Relaxed structures: Zn4InAlO7

In Zn4InAlO7, every In atom was replaced by Sc or Ga. Each began in the structure of Zn4InAlO7, and the atoms and the lattice relaxed within its symmetry.

Zn4InAlO7 (P63/mmc), relaxed in PBEsol (VASP):
{"group": "P6_3/mmc", "cell": {"a": 3.25, "c": 32.837}, "sites": [["Al", "2d", "1/3", "2/3", 0.75], ["In", "2a", 0, 0, 0], ["O", "2b", 0, 0, 0.25], ["O", "4e", 0, 0, 0.1128], ["O", "4f", "1/3", "2/3", 0.5337], ["O", "4f", "1/3", "2/3", 0.6925], ["Zn", "4e", 0, 0, 0.1728], ["Zn", "4f", "1/3", "2/3", 0.5934]]}

Zn4ScAlO7 (P63/mmc), relaxed in PBEsol (VASP):
{"group": "P6_3/mmc", "cell": {"a": 3.219, "c": 32.713}, "sites": [["Al", "2d", "1/3", "2/3", 0.75], ["O", "2b", 0, 0, 0.25], ["O", "4e", 0, 0, 0.1114], ["O", "4f", "1/3", "2/3", 0.5314], ["O", "4f", "1/3", "2/3", 0.6921], ["Sc", "2a", 0, 0, 0], ["Zn", "4e", 0, 0, 0.1716], ["Zn", "4f", "1/3", "2/3", 0.5912]]}

Zn4GaAlO7 (P63/mmc), relaxed in PBEsol (VASP):
{"group": "P6_3/mmc", "cell": {"a": 3.162, "c": 32.861}, "sites": [["Al", "2d", "1/3", "2/3", 0.75], ["Ga", "2a", 0, 0, 0], ["O", "2b", 0, 0, 0.25], ["O", "4e", 0, 0, 0.1104], ["O", "4f", "1/3", "2/3", 0.5292], ["O", "4f", "1/3", "2/3", 0.6919], ["Zn", "4e", 0, 0, 0.1703], ["Zn", "4f", "1/3", "2/3", 0.5891]]}

Zn4GaAlO7 (P63/mmc), held on the lattice of Zn4InAlO7, relaxed in r2SCAN (VASP):
{"group": "P6_3/mmc", "cell": {"a": 3.25, "c": 32.82}, "sites": [["Al", "2d", "1/3", "2/3", 0.75], ["Ga", "2a", 0, 0, 0], ["O", "2b", 0, 0, 0.25], ["O", "4e", 0, 0, 0.1104], ["O", "4f", "1/3", "2/3", 0.529], ["O", "4f", "1/3", "2/3", 0.692], ["Zn", "4e", 0, 0, 0.1713], ["Zn", "4f", "1/3", "2/3", 0.5899]]}

Zn4GaAlO7 (P63/mmc), held on the lattice of Zn4InAlO7, relaxed in PBEsol (VASP):
{"group": "P6_3/mmc", "cell": {"a": 3.249, "c": 32.831}, "sites": [["Al", "2d", "1/3", "2/3", 0.75], ["Ga", "2a", 0, 0, 0], ["O", "2b", 0, 0, 0.25], ["O", "4e", 0, 0, 0.1103], ["O", "4f", "1/3", "2/3", 0.529], ["O", "4f", "1/3", "2/3", 0.6917], ["Zn", "4e", 0, 0, 0.1711], ["Zn", "4f", "1/3", "2/3", 0.5898]]}
